Crystal record: Y3Fe5GeO14 (P3)

The starting structure is that of Nd3Ga5SiO14 (P3), with Ga replaced by Fe, Si replaced by Ge, and Nd replaced by Y.

Method
VASP relaxed the atoms and the lattice in PBE+U, with PBE PAW potentials (O, Fe_pv, Ge_d, Y_sv), a 520 eV cutoff, Gaussian smearing of 0.05 eV, U = 5.3 eV on Fe d and 3×3×5 k-points along the computed cell's own vectors. r2SCAN was run once at that geometry, with no U, from the same starting spins. The spins are collinear and spin–orbit coupling is left out, so no moment has an orbital part. An atom's moment is the part within a sphere round it, so the atoms' moments needn't add up to the cell's. In a test, such moments on V to Ni lay typically 0.2 to 0.4 μB from measured ordered moments. In a test, a search of spin orders like the one below ended with antiparallel spins for three in four known antiferromagnets, and with parallel ones for seven in eight ferromagnets.

Computing times, on virtual CPUs of a shared Intel Xeon server
Method | k-points | Work | Runs | Total CPU time
PBE+U (VASP) | 3×3×5 | 1 cell of 23 atoms, relaxed | 8 | 2.6 h
r2SCAN (VASP) | 3×3×5 | 1 cell of 23 atoms, fixed geometry | 1 | 41 min
A total includes any relaxation, mostly from another method's geometry, and further runs for band edges, spin states, other properties or references, whose cells and meshes can differ.

The PBE+U formation energy is against the pure elements, each relaxed by the same method but with no U on Fe. It includes the fitted corrections of Wang et al. (2021) that the Materials Project uses: −0.687 eV for each O and −2.256 eV for each Fe. In a test on known compounds, such values lay typically 0.05 eV per atom from measured enthalpies, and over 0.18 in one case of ten. It doesn't show whether the crystal is stable against other compounds.

Structure
The crystal is trigonal, P3 (No. 143), with a = 8.033 Å, c = 5.188 Å. These and the sites are of the conventional cell, and the computed one has 23 atoms.

Element | Site | Position | Spin moment in PBE+U (μB) | Spin moment in r2SCAN (μB)
O | 1a | 0, 0, 0.1730 | −0.12 | −0.17
O | 1b | 1/3, 2/3, 0.7948 | 0.00 | −0.01
O | 3d | 0.6098, 0.1121, 0.7506 | 0.08 | 0.11
O | 3d | 0.4426, 0.2709, 0.2395 | 0.06 | 0.08
O | 3d | 0.1460, 0.4519, 0.3079 | 0.08 | 0.10
O | 3d | 0.2092, 0.0185, 0.7223 | −0.03 | −0.04
Fe | 3d | 0.4325, 0.1045, 0.5057 | 4.25 | 4.04
Fe | 1c | 2/3, 1/3, 0 | −4.24 | −4.03
Fe | 1a | 0, 0, 0.5327 | −4.14 | −3.90
Ge | 1b | 1/3, 2/3, 0.4543 | 0.01 | 0.01
Y | 3d | 0.2411, 0.3104, 0.9891 | 0.04 | 0.04

Results
Property | Method and value
Net spin moment of the 23-atom cell | PBE+U gives 5.00 μB, r2SCAN gives 5.00 μB
Formation energy | PBE+U gives −2.481 eV/atom
Volume | PBE+U gives 12.61 Å³ per atom

In PBE+U the state given has antiparallel spins that don't cancel, and a gap at the computed k-points. Its spins started with sizes of 5 μB on Fe. The crystal was first relaxed from a start with parallel spins, and two other patterns of signs were then tried at that geometry. The lower lay 83 meV per atom of Fe below the first state, so it was relaxed in its turn and is the one given. The first had parallel spins, with a net moment of 25.00 μB for this cell. An order that wasn't tried may lie lower. The relaxation kept the symmetry of the atoms and their starting spins. Any distortions of under 0.02 Å were then averaged out.